SrLaCrO4 (P212121)

The starting structure is that of BaLaAlO4 (P212121), with Al replaced by Cr, and Ba replaced by Sr.

Method
VASP relaxed the atoms and the lattice in PBE+U, with PBE PAW potentials (O, Cr_pv, Sr_sv, La), a 520 eV cutoff, Gaussian smearing of 0.05 eV, U = 3.7 eV on Cr d and 4×3×2 k-points along the computed cell's own vectors. r2SCAN was run once at that geometry, with no U, from the same starting spins. Its potential for Cr has the 3p shell in the core. The spins are collinear and spin–orbit coupling is left out, so no moment has an orbital part. An atom's moment is the part within a sphere round it, so the atoms' moments needn't add up to the cell's. In a test, such moments on V to Ni lay typically 0.2 to 0.4 μB from measured ordered moments. In a test, a search of spin orders like the one below ended with antiparallel spins for three in four known antiferromagnets, and with parallel ones for seven in eight ferromagnets.

Computing times, on virtual CPUs of a shared Intel Xeon server
Method | k-points | Work | Runs | Total CPU time
PBE+U (VASP) | 4×3×2 | 1 cell of 28 atoms, relaxed | 6 | 8.7 h
r2SCAN (VASP) | 4×3×2 | 1 cell of 28 atoms, fixed geometry | 1 | 2 h
A total includes any relaxation, mostly from another method's geometry, and further runs for band edges, spin states, other properties or references, whose cells and meshes can differ.

The atoms moved far, or the cell changed much in shape, as it relaxed. So its bonds may not be those of the starting structure. The relaxed crystal lies within 0.1 Å of the higher symmetry Pnma. In a test of crystals so near a higher symmetry, about one in twenty had stopped over 1 meV per atom short of its minimum. The PBE+U formation energy is against the pure elements, each relaxed by the same method but with no U on Cr. It includes the fitted corrections of Wang et al. (2021) that the Materials Project uses: −0.687 eV for each O and −1.999 eV for each Cr. In a test on known compounds, such values lay typically 0.05 eV per atom from measured enthalpies, and over 0.18 in one case of ten. It doesn't show whether the crystal is stable against other compounds.

Results
Net spin moment of the 28-atom cell: PBE+U gives 0.00 μB, r2SCAN gives 0.00 μB
Formation energy: PBE+U gives −3.076 eV/atom
Volume: PBE+U gives 14.60 Å³ per atom

In PBE+U the state given has antiparallel spins that cancel, and a gap at the computed k-points. Its spins started with sizes of 4 μB on Cr. The crystal was first relaxed from a start with parallel spins, and two other patterns of signs were then tried at that geometry. The lower lay 21 meV per atom of Cr below the first state, so it was relaxed in its turn and is the one given. The first had parallel spins, with a net moment of 12.00 μB for this cell. An order that wasn't tried may lie lower. The relaxation kept the symmetry of the atoms and their starting spins. Any distortions of under 0.02 Å were then averaged out.

Structure
The crystal is orthorhombic (P212121). Its 28-atom cell in POSCAR format:
SrLaCrO4
1.0
5.8015 0 0
0 6.925 0
0 0 10.1775
O Cr Sr La
16 4 4 4
Direct
0.7681 0.4772 0.7976
0.2681 0.0228 0.2024
0.2319 0.9772 0.7024
0.7319 0.5228 0.2976
0.2513 0.7488 0
0.7513 0.7512 0
0.7487 0.2488 0.5
0.2487 0.2512 0.5
0.2296 0.4779 0.7959
0.7296 0.0221 0.2041
0.7704 0.9779 0.7041
0.2704 0.5221 0.2959
0.5029 0.6132 0.5601
0.0029 0.8868 0.4399
0.4971 0.1132 0.9399
0.9971 0.3868 0.0601
0.0002 0.5708 0.9186
0.5002 0.9292 0.0814
0.9998 0.0708 0.5814
0.4998 0.4292 0.4186
0.0023 0.0763 0.9234
0.4977 0.9237 0.4234
0.5023 0.4237 0.0766
0.9977 0.5763 0.5766
0.4997 0.2551 0.709
0.5003 0.7551 0.791
0.0003 0.7449 0.209
0.9997 0.2449 0.291

Spin moments in μB, in the same order of atoms:
PBE+U: −0.01 0.01 0.01 −0.01 0.00 0.00 0.00 0.00 −0.01 0.01 0.01 −0.01 0.00 0.00 0.00 0.00 2.87 −2.87 −2.87 2.87 0.00 0.00 0.00 0.00 0.01 −0.01 0.01 −0.01
r2SCAN: 0.00 0.00 0.00 0.00 0.00 0.00 0.00 0.00 0.00 0.00 0.00 0.00 0.02 −0.02 −0.02 0.02 2.76 −2.76 −2.76 2.76 0.00 0.00 0.00 0.00 0.01 −0.01 0.01 −0.01